Crystal record: YTiCu5Pd (Pmm2)

YTiCu5Pd was derived from YTiAu6 (Pmm2) by replacing Au by Pd, then replacing 83.3% of the Pd by Cu in an ordered pattern.

r2SCAN: meta-GGA DFT (our DFT code), gave the structure
HSE06: hybrid DFT (our DFT code), relaxed for itself
PBEsol: plane-wave DFT (our DFT code), relaxed for itself
SevenNet-l3i5: machine-learned potential, relaxed for itself

Computing times, on virtual CPUs of a shared AMD EPYC server
Method | k-points | One run
r2SCAN (our DFT code) | 9×7×8 | 2.4 min on 1 CPU
PBEsol (our DFT code) | 9×7×8 | 1.7 min on 1 CPU
MS-PBEl (VASP) | 9×7×8 | not given
r2SCAN (our DFT code, second run) | 9×7×8 | 89 s on 1 CPU
HSE06 (our DFT code) | 7×6×7 | 1.8 min on 6 CPUs
HSE12s (our DFT code) | 7×6×7 | 2.2 min on 6 CPUs
SevenNet-l3i5 | n/a | under 1 s on 1 CPU
One run is the wall time to compute the 8-atom cell from scratch, at fixed geometry with those k-points, plus any analysis of its bands, orbitals and charges, which differs between methods.

HSE06 tends to make a metal's bands too wide and its moments too large, so a GGA is often nearer to measurement. The density of states is a broadened average over interpolated bands, and can be 20% or more from the value at the Fermi level itself.

The crystal is orthorhombic (Pmm2). Its primitive cell in POSCAR format:
YTiCu5Pd
1.0
4.3396 0 0
0 5.6831 0
0 0 4.7928
Ti Y Pd Cu
1 1 1 5
Direct
0.5 0.5 0.3016
0 0 0.0107
0 0.5 0.0001
0.5 0 0.4198
0 0.2776 0.5049
0 0.7224 0.5049
0.5 0.2866 0.7929
0.5 0.7134 0.7929

Formation energy (eV/atom): r2SCAN gives −0.226, HSE06 gives −0.240, PBEsol gives −0.227, SevenNet-l3i5 gives −0.268
Volume per atom (Å³): r2SCAN gives 14.78, HSE06 gives 15.08, PBEsol gives 14.43, SevenNet-l3i5 gives 15.06
Bulk modulus (GPa): SevenNet-l3i5 gives 113
Density of states within 0.4 eV of E_F (states/eV per atom): r2SCAN gives 0.57, HSE06 gives 0.46, PBEsol gives 0.59

It has no band gap in r2SCAN. It has none in HSE06 or HSE12s either.

At 0 K, SevenNet-l3i5 finds it unstable, with imaginary vibration in a supercell of 64 atoms (down to 29i cm⁻¹). Its r2SCAN energy of mixing from YTiPd6 and YTiCu6 in the Pmm2 structure is −15 meV/atom.